Mn2AgSnTe4 (I-42m)

This crystal was modelled from Mn2AgSnSe4 (I-42m) by replacing Se by Te.

Structure relaxed by r2SCAN in the program VASP. Relaxed separately: PBEsol (VASP) and the machine-learned potential MACE-MPA-0.

Computing times, on virtual CPUs of a shared Intel Xeon server
Method | k-points | One run
r2SCAN (VASP) | 9×9×9 | not given
r2SCAN (GPAW) | 9×9×9 | 20 min on 8 CPUs
PBEsol (VASP) | 9×9×9 | not given
revTPSS (VASP) | 9×9×9 | not given
v2-sregTM (VASP) | 9×9×9 | not given
HSE06 (VASP) | 5×5×5 | not given
MACE-MPA-0 | n/a | under 1 s on 1 CPU
PBEsol+DMFT (w2dynamics) | 6×6×6 | not given
One run is the wall time to compute the 8-atom cell from scratch, at fixed geometry with those k-points, plus any analysis of its bands, orbitals and charges, which differs between methods. DMFT's k-points and times are for primitive cells, which can have fewer atoms, and one run covers its bands and all the iterations of its loop.

r2SCAN tends to overstate a metal's moments. The formation energy's elemental references include antiferromagnetic fcc Mn. The density of states is a broadened average over interpolated bands, and can be 20% or more from the value at the Fermi level itself. Bulk Mn2AgSnTe4 was computed with one antiparallel order, which can lower its symmetry. At its relaxed geometry under PBEsol, the parallel order ends about 50 meV per magnetic atom higher, and no other order was tried.

The crystal is tetragonal, I-42m (No. 121), with a = 6.460 Å, c = 12.807 Å. Its sites are Mn 4d (0, 1/2, 1/4); Te 8i (0.260, 0.260, 0.3660); Ag 2a (0, 0, 0); Sn 2b (0, 0, 1/2).

At 0 K, MACE-MPA-0 finds no imaginary vibration in a supercell of 64 atoms.

Property | Method and value
Formation energy (eV/atom) | r2SCAN gives −0.343, PBEsol gives −0.013, MACE-MPA-0 gives −0.182
Volume per atom (Å³) | r2SCAN gives 33.40, PBEsol gives 31.16, MACE-MPA-0 gives 34.54
Bulk modulus (GPa) | MACE-MPA-0 gives 35
Density of states at E_F (states/eV per atom) | r2SCAN gives 0.48, PBEsol gives 0.48

It has no band gap in r2SCAN, and the states at the Fermi level are mainly Te p, Sn s and Mn d. r2SCAN-L in the program VASP has no result, as it failed a test of convergence. Dynamical mean-field theory (PBEsol+DMFT in w2dynamics; U = 6 eV and J = 0.76 eV on Mn d; a static U of 2 eV on Te p) describes the paramagnet at 600 K. Such results depend on U and J, and some true Mott insulators stay metals. The paramagnet is a bad metal with frozen moments, and no quasiparticles at the Fermi level. It has unscreened d moments of up to 4.2 μB.